Relaxed structures: Cu2ZnSnSe4

Shear strain was applied to Cu2ZnSnSe4 between [110] and [001]. The strain is the decrease of the right angle between them, in hundredths of a radian. Only the atoms relaxed in the strained cells.

Cu2ZnSnSe4 (I-4), +1.12% shear strain between [110] and [001], relaxed in PBE (VASP):
8
Lattice="0.0323 5.7657 -4.0795 0.0323 5.7657 4.0795 4.0472 -5.7429 0" pbc="T T T"
Se 0.084 7.266 -2.153
Zn 2.052 2.895 -2.042
Se 1.923 -1.488 -0.038
Sn 4.075 0.023 0.001
Se 2.183 4.275 0.037
Cu 4.102 5.788 0.001
Cu 2.049 2.894 2.039
Se 4.057 1.524 2.154

Cu2ZnSnSe4 (I-4), +2.25% shear strain between [110] and [001], relaxed in PBE (VASP):
8
Lattice="0.0649 5.7657 -4.0795 0.0649 5.7657 4.0795 4.0146 -5.7198 0" pbc="T T T"
Se 0.131 7.265 -2.152
Zn 2.065 2.907 -2.043
Se 1.921 -1.475 -0.039
Sn 4.071 0.046 0.003
Se 2.213 4.285 0.036
Cu 4.126 5.811 0.002
Cu 2.058 2.905 2.038
Se 4.072 1.547 2.155

Cu2ZnSnSe4 (I-4), +3.38% shear strain between [110] and [001], relaxed in PBE (VASP):
8
Lattice="0.0974 5.7657 -4.0795 0.0974 5.7657 4.0795 3.9821 -5.6968 0" pbc="T T T"
Se 0.178 7.265 -2.152
Zn 2.078 2.918 -2.045
Se 1.918 -1.462 -0.04
Sn 4.066 0.07 0.005
Se 2.243 4.295 0.035
Cu 4.15 5.834 0.004
Cu 2.068 2.917 2.037
Se 4.087 1.57 2.156
